Relaxed structures: NbPtSi

In NbPtSi, one Pt atom in 8 was replaced by Co, Cu or Zn. All runs used one cell of 24 atoms, in which the atoms and the lattice relaxed.

Co substituting for Pt in NbPtSi (Pnma), 1 in 8, relaxed in r2SCAN:
24
Lattice="-6.4424 3.7905 -0.0125 6.4424 3.7905 0.0125 -0.0146 -3.7905 -7.3406" pbc="T T T"
Co -2.334 0.948 -6.932
Pt 4.199 0.948 -6.862
Si -4.694 0.948 -6.42
Si 1.742 0.948 -6.405
Nb -0.212 -0.892 -6.135
Nb -0.212 2.787 -6.135
Nb -3.379 2.795 -4.911
Nb 3.063 2.89 -4.898
Si -1.512 0.948 -4.733
Si 4.935 0.948 -4.576
Pt 0.937 4.738 -4.151
Pt 0.99 0.948 -4.131
Pt -0.986 -0.919 -3.182
Pt -0.986 2.815 -3.182
Si -4.955 2.838 -2.747
Si 1.488 2.848 -2.735
Nb -3.044 0.948 -2.482
Nb 3.399 0.948 -2.415
Nb 0.17 0.948 -1.201
Nb 0.162 4.738 -1.192
Si 4.695 2.77 -0.867
Si -1.747 2.916 -0.879
Pt 2.274 2.826 -0.452
Pt -4.168 2.86 -0.465

Co substituting for Pt in NbPtSi (Pnma), 1 in 8, relaxed in PBEsol:
24
Lattice="-6.3872 3.786 -0.011 6.3872 3.786 0.011 -0.0128 -3.786 -7.3096" pbc="T T T"
Co -2.302 0.947 -6.896
Pt 4.162 0.947 -6.843
Si -4.651 0.947 -6.391
Si 1.712 0.947 -6.38
Nb -0.205 -0.907 -6.095
Nb -0.205 2.8 -6.095
Nb -3.356 2.803 -4.902
Nb 3.031 2.876 -4.891
Si -1.513 0.947 -4.711
Si 4.884 0.947 -4.557
Pt 0.972 0.947 -4.11
Pt 0.936 4.733 -4.124
Pt -0.977 -0.92 -3.176
Pt -0.977 2.813 -3.176
Si -4.9 2.835 -2.737
Si 1.487 2.844 -2.726
Nb -3.01 0.947 -2.455
Nb 3.37 0.947 -2.396
Nb 0.169 0.947 -1.207
Nb 0.162 4.733 -1.201
Si 4.666 2.764 -0.862
Si -1.721 2.915 -0.873
Pt -4.136 2.855 -0.461
Pt 2.251 2.824 -0.45

Cu substituting for Pt in NbPtSi (Pnma), 1 in 8, relaxed in r2SCAN:
24
Lattice="-6.4395 3.8004 -0.0195 6.4395 3.8004 0.0195 -0.0227 -3.8004 -7.3854" pbc="T T T"
Cu -2.278 0.95 -6.898
Pt 4.207 0.95 -6.853
Si -4.723 0.95 -6.472
Si 1.762 0.95 -6.449
Nb -0.197 -0.894 -6.175
Nb -0.197 2.794 -6.175
Nb -3.385 2.759 -4.94
Nb 3.055 2.941 -4.921
Si -1.455 0.95 -4.696
Si 4.916 0.95 -4.582
Pt 1.022 0.95 -4.175
Pt 0.914 4.75 -4.16
Pt -0.977 -0.927 -3.207
Pt -0.977 2.827 -3.207
Si -4.956 2.848 -2.785
Si 1.484 2.853 -2.765
Nb -3.048 0.95 -2.512
Nb 3.412 0.95 -2.437
Nb 0.171 0.95 -1.218
Nb 0.078 4.75 -1.18
Si 4.661 2.821 -0.894
Si -1.778 2.88 -0.913
Pt -4.212 2.842 -0.515
Pt 2.227 2.859 -0.496

Cu substituting for Pt in NbPtSi (Pnma), 1 in 8, relaxed in PBEsol:
24
Lattice="-6.3834 3.7949 -0.0185 6.3834 3.7949 0.0185 -0.0214 -3.7949 -7.3546" pbc="T T T"
Cu -2.254 0.949 -6.873
Pt 4.169 0.949 -6.835
Si -4.689 0.949 -6.448
Si 1.734 0.949 -6.422
Nb -0.192 -0.9 -6.135
Nb -0.192 2.798 -6.135
Nb -3.361 2.761 -4.93
Nb 3.022 2.932 -4.911
Si -1.456 0.949 -4.676
Si 4.861 0.949 -4.566
Pt 1.007 0.949 -4.151
Pt 0.908 4.744 -4.138
Pt -0.97 -0.928 -3.2
Pt -0.97 2.826 -3.2
Si -4.902 2.843 -2.772
Si 1.481 2.85 -2.754
Nb -3.016 0.949 -2.486
Nb 3.381 0.949 -2.418
Nb 0.172 0.949 -1.228
Nb 0.088 4.744 -1.191
Si 4.636 2.813 -0.887
Si -1.748 2.879 -0.906
Pt -4.174 2.838 -0.506
Pt 2.209 2.855 -0.488

Zn substituting for Pt in NbPtSi (Pnma), 1 in 8, relaxed in r2SCAN:
24
Lattice="-6.4435 3.8012 -0.0153 6.4435 3.8012 0.0153 -0.0177 -3.8012 -7.4266" pbc="T T T"
Zn -2.302 0.95 -6.934
Pt 4.227 0.95 -6.875
Si -4.801 0.95 -6.499
Si 1.795 0.95 -6.488
Nb -0.202 -0.849 -6.216
Nb -0.202 2.75 -6.216
Nb -3.378 2.735 -4.951
Nb 3.065 2.967 -4.936
Si -1.42 0.95 -4.674
Si 4.92 0.95 -4.613
Pt 1.057 0.95 -4.213
Pt 0.906 4.751 -4.188
Pt -0.971 -0.937 -3.224
Pt -0.971 2.838 -3.224
Si -4.962 2.85 -2.791
Si 1.482 2.851 -2.776
Nb -3.066 0.95 -2.534
Nb 3.42 0.95 -2.465
Nb 0.184 0.95 -1.243
Nb 0.066 4.751 -1.163
Si -1.769 2.835 -0.953
Si 4.675 2.866 -0.937
Pt -4.204 2.847 -0.512
Pt 2.239 2.854 -0.497

Zn substituting for Pt in NbPtSi (Pnma), 1 in 8, relaxed in PBEsol:
24
Lattice="-6.3882 3.7944 -0.0147 6.3882 3.7944 0.0147 -0.017 -3.7944 -7.3949" pbc="T T T"
Zn -2.277 0.949 -6.909
Pt 4.191 0.949 -6.854
Si -4.768 0.949 -6.475
Si 1.769 0.949 -6.458
Nb -0.197 -0.856 -6.176
Nb -0.197 2.753 -6.176
Nb -3.355 2.732 -4.942
Nb 3.033 2.959 -4.927
Si -1.423 0.949 -4.653
Si 4.865 0.949 -4.595
Pt 1.042 0.949 -4.186
Pt 0.9 4.743 -4.163
Pt -0.964 -0.938 -3.217
Pt -0.964 2.835 -3.217
Si -4.908 2.844 -2.779
Si 1.48 2.848 -2.765
Nb -3.034 0.949 -2.506
Nb 3.391 0.949 -2.445
Nb 0.181 0.949 -1.251
Nb 0.076 4.743 -1.173
Si -1.741 2.834 -0.945
Si 4.647 2.857 -0.93
Pt -4.17 2.842 -0.505
Pt 2.218 2.85 -0.491
